Crystal record: B6PN3Sb2 (P3m1)

This crystal was modelled from B6PAs3Sb2 (P3m1; itself made from BAs by substitution) by replacing As by N.

How was it computed?
VASP relaxed the cell in r2SCAN, with PBE PAW potentials (B, N, P, Sb), a 520 eV cutoff, Gaussian smearing of 0.1 eV. A copy was also relaxed with PBEsol (VASP) and the machine-learned potential PET-OMat-S.

Computing times, on virtual CPUs of a shared Intel Xeon server
Method | k-points | One run
r2SCAN (VASP) | 12×12×2 | not given
PBEsol (VASP) | 12×12×2 | not given
rSCAN (GPAW) | 12×12×2 | 3.6 min on 8 CPUs
HSE06 (VASP) | 7×7×1 | not given
PET-OMat-S | n/a | under 1 s on 1 CPU
One run is the wall time to compute the 12-atom cell from scratch, at fixed geometry with those k-points, plus any analysis of its bands, orbitals and charges, which differs between methods.

An atom moved by 1.5 Å as the cell relaxed, so its bonds may not be those that it was built with. The cell's proportions changed by 25% as it relaxed. A machine-learned potential finds that this structure, once disturbed, distorts and gains at least 465 meV per atom. The formation energy's elemental references include orthorhombic P. The density of states is a broadened average over interpolated bands, and can be 20% or more from the value at the Fermi level itself.

Where are the atoms?
The crystal is trigonal (P3m1). Its primitive cell in extended XYZ format, in Å:
12
Lattice="2.8815 0 0 -1.4408 2.4955 0 0 0 17.6111" pbc="T T T"
B 0 0 1.314
B 0 1.664 3.331
B 1.441 0.832 7.791
B 0 0 12.188
B 0 1.664 14.833
B 1.441 0.832 16.874
P 0 1.664 12.874
N 0 0 17.405
N 0 1.664 1.844
N 1.441 0.832 15.353
Sb 1.441 0.832 5.261
Sb 0 0 9.807

What does the calculation predict?
Formation energy (eV/atom): r2SCAN gives 0.274, PBEsol gives 0.205, PET-OMat-S gives 0.280
Volume per atom (Å³): r2SCAN gives 10.55, PBEsol gives 10.40, PET-OMat-S gives 10.80
Bulk modulus (GPa): PET-OMat-S gives 126
Density of states within 0.4 eV of E_F (states/eV per atom): r2SCAN gives 0.19, PBEsol gives 0.20

It has no band gap in r2SCAN. GAM in the program VASP disagrees on the formation energy, giving 0.574 eV/atom.

What is known of its stability?
At 0 K, r2SCAN finds a vibration that is very soft or unstable. In r2SCAN it is unstable against its elements.